Relaxed structures: ZnPbPAs

In ZnPbPAs, every Pb atom was replaced by Si or Ge. Each began in the structure of ZnPbPAs, and the atoms and the lattice relaxed within its symmetry.

ZnGePAs (P3m1), held on the lattice of ZnPbPAs, relaxed in PBEsol (VASP):
{"group": "P3m1", "cell": {"a": 4.09, "c": 6.825}, "sites": [["As", "1b", "1/3", "2/3", 0.623], ["Ge", "1a", 0, 0, 0.461], ["P", "1a", 0, 0, 0.1158], ["Zn", "1b", "1/3", "2/3", 0.0502]]}
